Relaxed structures: BaIrGa2

In BaIrGa2, one Ga atom in 16 was replaced by Zn or Pb. All runs used one cell of 32 atoms, in which the atoms and the lattice relaxed.

BaIrGa2 (P63/mmc), relaxed in vdW-DF3-opt2 (Quantum ESPRESSO):
{"group": "P6_3/mmc", "cell": {"a": 4.291, "c": 11.679}, "sites": [["Ba", "2c", "1/3", "2/3", 0.25], ["Ga", "4f", "1/3", "2/3", 0.5555], ["Ir", "2a", 0, 0, 0]]}

BaIrGa2 (P63/mmc), relaxed in r2SCAN+rVV10 (our DFT code):
{"group": "P6_3/mmc", "cell": {"a": 4.289, "c": 11.726}, "sites": [["Ba", "2c", "1/3", "2/3", 0.25], ["Ga", "4f", "1/3", "2/3", 0.549], ["Ir", "2a", 0, 0, 0]]}

BaIrGa2 (P63/mmc), relaxed in HSE06 (our DFT code):
{"group": "P6_3/mmc", "cell": {"a": 4.329, "c": 11.773}, "sites": [["Ba", "2d", "1/3", "2/3", 0.75], ["Ga", "4f", "1/3", "2/3", 0.0444], ["Ir", "2a", 0, 0, 0]]}

Zn substituting for Ga in BaIrGa2 (P63/mmc), 1 in 16, relaxed in r2SCAN (our DFT code):
{"group": "P3m1", "cell": {"a": 8.625, "c": 11.77}, "sites": [["Ba", "1a", 0, 0, 0.2517], ["Ba", "1c", "2/3", "1/3", 0.7492], ["Ba", "3d", 0.0016, 0.5008, 0.2505], ["Ba", "3d", 0.1658, 0.3317, 0.7494], ["Ga", "1a", 0, 0, 0.9541], ["Ga", "1c", "2/3", "1/3", 0.0484], ["Ga", "1c", "2/3", "1/3", 0.4474], ["Ga", "3d", 0, 0.5, 0.5483], ["Ga", "3d", 0.1655, 0.331, 0.4549], ["Ga", "3d", 0.1666, 0.3332, 0.0471], ["Ga", "3d", 0.5001, 0.0001, 0.9522], ["Ir", "1b", "1/3", "2/3", 0.0008], ["Ir", "1b", "1/3", "2/3", 0.5031], ["Ir", "3d", 0.3332, 0.1666, 0.999], ["Ir", "3d", 0.337, 0.1685, 0.4993], ["Zn", "1a", 0, 0, 0.5437]]}

Zn substituting for Ga in BaIrGa2 (P63/mmc), 1 in 16, relaxed in PBEsol (our DFT code):
{"group": "P3m1", "cell": {"a": 8.567, "c": 11.567}, "sites": [["Ba", "1a", 0, 0, 0.2518], ["Ba", "1c", "2/3", "1/3", 0.7493], ["Ba", "3d", 0.0018, 0.5009, 0.2506], ["Ba", "3d", 0.1656, 0.3312, 0.7491], ["Ga", "1a", 0, 0, 0.951], ["Ga", "1c", "2/3", "1/3", 0.0521], ["Ga", "1c", "2/3", "1/3", 0.4445], ["Ga", "3d", 0, 0.5, 0.9482], ["Ga", "3d", 0.1655, 0.3311, 0.4515], ["Ga", "3d", 0.1666, 0.3332, 0.0509], ["Ga", "3d", 0.5001, 0.0002, 0.5517], ["Ir", "1b", "1/3", "2/3", 0.0005], ["Ir", "1b", "1/3", "2/3", 0.5021], ["Ir", "3d", 0.3333, 0.1667, 0.9992], ["Ir", "3d", 0.3368, 0.1684, 0.4996], ["Zn", "1a", 0, 0, 0.5459]]}

Zn substituting for Ga in BaIrGa2 (P63/mmc), 1 in 16, relaxed in vdW-DF3-opt2 (Quantum ESPRESSO):
{"group": "P3m1", "cell": {"a": 8.59, "c": 11.651}, "sites": [["Ba", "1a", 0, 0, 0.2514], ["Ba", "1c", "2/3", "1/3", 0.7498], ["Ba", "3d", 0.0017, 0.5009, 0.2504], ["Ba", "3d", 0.1655, 0.331, 0.749], ["Ga", "1a", 0, 0, 0.9468], ["Ga", "1c", "2/3", "1/3", 0.0559], ["Ga", "1c", "2/3", "1/3", 0.4406], ["Ga", "3d", 0.0004, 0.5002, 0.9441], ["Ga", "3d", 0.1657, 0.3314, 0.4469], ["Ga", "3d", 0.1665, 0.333, 0.0552], ["Ga", "3d", 0.5002, 0.0004, 0.5561], ["Ir", "1b", "1/3", "2/3", 0.0006], ["Ir", "1b", "1/3", "2/3", 0.5017], ["Ir", "3d", 0.3335, 0.1667, 0.9993], ["Ir", "3d", 0.3367, 0.1684, 0.5], ["Zn", "1a", 0, 0, 0.5497]]}

Zn substituting for Ga in BaIrGa2 (P63/mmc), 1 in 16, relaxed in r2SCAN+rVV10 (our DFT code):
{"group": "P3m1", "cell": {"a": 8.589, "c": 11.689}, "sites": [["Ba", "1a", 0, 0, 0.2518], ["Ba", "1c", "2/3", "1/3", 0.7492], ["Ba", "3d", 0.0018, 0.5009, 0.2505], ["Ba", "3d", 0.1656, 0.3312, 0.7493], ["Ga", "1a", 0, 0, 0.9532], ["Ga", "1c", "2/3", "1/3", 0.0495], ["Ga", "1c", "2/3", "1/3", 0.4466], ["Ga", "3d", 0.1655, 0.331, 0.4539], ["Ga", "3d", 0.1666, 0.3332, 0.0482], ["Ga", "3d", 0.5, 0, 0.5493], ["Ga", "3d", 0.5, 0.0001, 0.951], ["Ir", "1b", "1/3", "2/3", 0.0006], ["Ir", "1b", "1/3", "2/3", 0.5026], ["Ir", "3d", 0.3332, 0.1666, 0.9991], ["Ir", "3d", 0.3368, 0.1684, 0.4994], ["Zn", "1a", 0, 0, 0.5446]]}

Zn substituting for Ga in BaIrGa2 (P63/mmc), 1 in 16, relaxed in HSE06 (our DFT code):
{"group": "P3m1", "cell": {"a": 8.666, "c": 11.751}, "sites": [["Ba", "1a", 0, 0, 0.2526], ["Ba", "1c", "2/3", "1/3", 0.749], ["Ba", "3d", 0.0014, 0.5007, 0.2506], ["Ba", "3d", 0.1662, 0.3324, 0.7502], ["Ga", "1a", 0, 0, 0.9566], ["Ga", "1c", "2/3", "1/3", 0.0445], ["Ga", "1c", "2/3", "1/3", 0.4501], ["Ga", "3d", 0, 0.5, 0.9557], ["Ga", "3d", 0.0006, 0.5003, 0.5453], ["Ga", "3d", 0.1655, 0.3309, 0.458], ["Ga", "3d", 0.1665, 0.3331, 0.0442], ["Ir", "1b", "1/3", "2/3", 0.0017], ["Ir", "1b", "1/3", "2/3", 0.5081], ["Ir", "3d", 0.3332, 0.1666, 0.9983], ["Ir", "3d", 0.3385, 0.1693, 0.496], ["Zn", "1a", 0, 0, 0.5424]]}

Pb substituting for Ga in BaIrGa2 (P63/mmc), 1 in 16, relaxed in r2SCAN (our DFT code):
{"group": "P3m1", "cell": {"a": 8.648, "c": 11.862}, "sites": [["Ba", "1a", 0, 0, 0.2549], ["Ba", "1c", "2/3", "1/3", 0.7469], ["Ba", "3d", 0.1759, 0.3518, 0.7564], ["Ba", "3d", 0.5008, 0.0016, 0.2489], ["Ga", "1a", 0, 0, 0.9447], ["Ga", "1c", "2/3", "1/3", 0.0463], ["Ga", "1c", "2/3", "1/3", 0.4448], ["Ga", "3d", 0.1656, 0.3312, 0.0475], ["Ga", "3d", 0.1671, 0.3343, 0.4508], ["Ga", "3d", 0.5006, 0.0012, 0.5428], ["Ga", "3d", 0.5012, 0.0024, 0.9553], ["Ir", "1b", "1/3", "2/3", 0.5082], ["Ir", "1b", "1/3", "2/3", 0.9989], ["Ir", "3d", 0.3332, 0.1666, 0.0003], ["Ir", "3d", 0.3412, 0.1706, 0.4871], ["Pb", "1a", 0, 0, 0.5882]]}

Pb substituting for Ga in BaIrGa2 (P63/mmc), 1 in 16, relaxed in PBEsol (our DFT code):
{"group": "P3m1", "cell": {"a": 8.592, "c": 11.648}, "sites": [["Ba", "1a", 0, 0, 0.2538], ["Ba", "1c", "2/3", "1/3", 0.7472], ["Ba", "3d", 0.1773, 0.3547, 0.7562], ["Ba", "3d", 0.5005, 0.001, 0.249], ["Ga", "1a", 0, 0, 0.9389], ["Ga", "1c", "2/3", "1/3", 0.051], ["Ga", "1c", "2/3", "1/3", 0.4407], ["Ga", "3d", 0.1656, 0.3311, 0.0505], ["Ga", "3d", 0.1672, 0.3343, 0.4483], ["Ga", "3d", 0.501, 0.002, 0.5463], ["Ga", "3d", 0.5015, 0.003, 0.9522], ["Ir", "1b", "1/3", "2/3", 0.5078], ["Ir", "1b", "1/3", "2/3", 0.9984], ["Ir", "3d", 0.3327, 0.1663, 0.9998], ["Ir", "3d", 0.3406, 0.1703, 0.4881], ["Pb", "1a", 0, 0, 0.5909]]}

Pb substituting for Ga in BaIrGa2 (P63/mmc), 1 in 16, relaxed in vdW-DF3-opt2 (Quantum ESPRESSO):
{"group": "P3m1", "cell": {"a": 8.627, "c": 11.716}, "sites": [["Ba", "1a", 0, 0, 0.2529], ["Ba", "1c", "2/3", "1/3", 0.7473], ["Ba", "3d", 0.1772, 0.3543, 0.7562], ["Ba", "3d", 0.5001, 0.0002, 0.2489], ["Ga", "1a", 0, 0, 0.9364], ["Ga", "1c", "2/3", "1/3", 0.0556], ["Ga", "1c", "2/3", "1/3", 0.4373], ["Ga", "3d", 0.1657, 0.3315, 0.0541], ["Ga", "3d", 0.1673, 0.3345, 0.4447], ["Ga", "3d", 0.5011, 0.0022, 0.55], ["Ga", "3d", 0.502, 0.004, 0.9486], ["Ir", "1b", "1/3", "2/3", 0.5071], ["Ir", "1b", "1/3", "2/3", 0.999], ["Ir", "3d", 0.3323, 0.1662, 0.0003], ["Ir", "3d", 0.341, 0.1705, 0.4883], ["Pb", "1a", 0, 0, 0.5909]]}

Pb substituting for Ga in BaIrGa2 (P63/mmc), 1 in 16, relaxed in r2SCAN+rVV10 (our DFT code):
{"group": "P3m1", "cell": {"a": 8.613, "c": 11.774}, "sites": [["Ba", "1a", 0, 0, 0.2542], ["Ba", "1c", "2/3", "1/3", 0.7471], ["Ba", "3d", 0.1766, 0.3531, 0.7561], ["Ba", "3d", 0.5005, 0.001, 0.2489], ["Ga", "1a", 0, 0, 0.9424], ["Ga", "1c", "2/3", "1/3", 0.0476], ["Ga", "1c", "2/3", "1/3", 0.444], ["Ga", "3d", 0.1655, 0.331, 0.0484], ["Ga", "3d", 0.1671, 0.3343, 0.45], ["Ga", "3d", 0.5007, 0.0015, 0.5439], ["Ga", "3d", 0.5012, 0.0025, 0.9545], ["Ir", "1b", "1/3", "2/3", 0.5075], ["Ir", "1b", "1/3", "2/3", 0.9998], ["Ir", "3d", 0.333, 0.1665, 0], ["Ir", "3d", 0.3408, 0.1704, 0.4876], ["Pb", "1a", 0, 0, 0.5892]]}

Pb substituting for Ga in BaIrGa2 (P63/mmc), 1 in 16, relaxed in HSE06 (our DFT code):
{"group": "P3m1", "cell": {"a": 8.682, "c": 11.832}, "sites": [["Ba", "1a", 0, 0, 0.2564], ["Ba", "1c", "2/3", "1/3", 0.7477], ["Ba", "3d", 0.1754, 0.3507, 0.7564], ["Ba", "3d", 0.5011, 0.0021, 0.2488], ["Ga", "1a", 0, 0, 0.9458], ["Ga", "1c", "2/3", "1/3", 0.043], ["Ga", "1c", "2/3", "1/3", 0.4477], ["Ga", "3d", 0.1649, 0.3298, 0.0448], ["Ga", "3d", 0.1665, 0.3329, 0.4537], ["Ga", "3d", 0.5004, 0.0008, 0.5392], ["Ga", "3d", 0.5006, 0.0013, 0.9586], ["Ir", "1b", "1/3", "2/3", 0.5099], ["Ir", "1b", "1/3", "2/3", 0.9982], ["Ir", "3d", 0.3341, 0.167, 0.9996], ["Ir", "3d", 0.3416, 0.1708, 0.4868], ["Pb", "1a", 0, 0, 0.5879]]}
